Relaxed structures: Li2Pt

In Li2Pt, every Pt atom was replaced by Pd or Ag. Each began in the structure of Li2Pt, and the atoms and the lattice relaxed within its symmetry.

Li2Pt (P6/mmm), relaxed in PBE (GPAW):
{"group": "P6/mmm", "cell": {"a": 4.21, "c": 2.688}, "sites": [["Li", "2d", "1/3", "2/3", 0.5], ["Pt", "1a", 0, 0, 0]]}

Li2Pt (P6/mmm), relaxed in r2SCAN (GPAW):
{"group": "P6/mmm", "cell": {"a": 4.177, "c": 2.67}, "sites": [["Li", "2d", "1/3", "2/3", 0.5], ["Pt", "1a", 0, 0, 0]]}

Li2Pd (P6/mmm), unstable to distortion according to a learned potential, relaxed in PBEsol (VASP):
{"group": "P6/mmm", "cell": {"a": 4.184, "c": 2.674}, "sites": [["Li", "2d", "1/3", "2/3", 0.5], ["Pd", "1a", 0, 0, 0]]}

Li2Pd (P6/mmm), unstable to distortion according to a learned potential, relaxed in PBE (GPAW):
{"group": "P6/mmm", "cell": {"a": 4.255, "c": 2.719}, "sites": [["Li", "2d", "1/3", "2/3", 0.5], ["Pd", "1a", 0, 0, 0]]}

Li2Pd (P6/mmm), unstable to distortion according to a learned potential, relaxed in r2SCAN (GPAW):
{"group": "P6/mmm", "cell": {"a": 4.229, "c": 2.696}, "sites": [["Li", "2d", "1/3", "2/3", 0.5], ["Pd", "1a", 0, 0, 0]]}

Li2Ag (P6/mmm), relaxed in PBE (GPAW):
{"group": "P6/mmm", "cell": {"a": 4.5, "c": 2.811}, "sites": [["Ag", "1a", 0, 0, 0], ["Li", "2d", "1/3", "2/3", 0.5]]}

Li2Ag (P6/mmm), relaxed in r2SCAN (GPAW):
{"group": "P6/mmm", "cell": {"a": 4.5, "c": 2.781}, "sites": [["Ag", "1a", 0, 0, 0], ["Li", "2d", "1/3", "2/3", 0.5]]}

Li2Ag (P6/mmm), held on the lattice of Li2Pt, relaxed in PBEsol (VASP) (doubtful):
{"group": "P6/mmm", "cell": {"a": 4.143, "c": 2.647}, "sites": [["Ag", "1a", 0, 0, 0], ["Li", "2d", "1/3", "2/3", 0.5]]}

Li2Ag (P6/mmm), held on the lattice of Li2Pt, relaxed in PBE (GPAW):
{"group": "P6/mmm", "cell": {"a": 4.21, "c": 2.688}, "sites": [["Ag", "1a", 0, 0, 0], ["Li", "2d", "1/3", "2/3", 0.5]]}

Li2Ag (P6/mmm), held on the lattice of Li2Pt, relaxed in r2SCAN (GPAW):
{"group": "P6/mmm", "cell": {"a": 4.177, "c": 2.67}, "sites": [["Ag", "1a", 0, 0, 0], ["Li", "2d", "1/3", "2/3", 0.5]]}
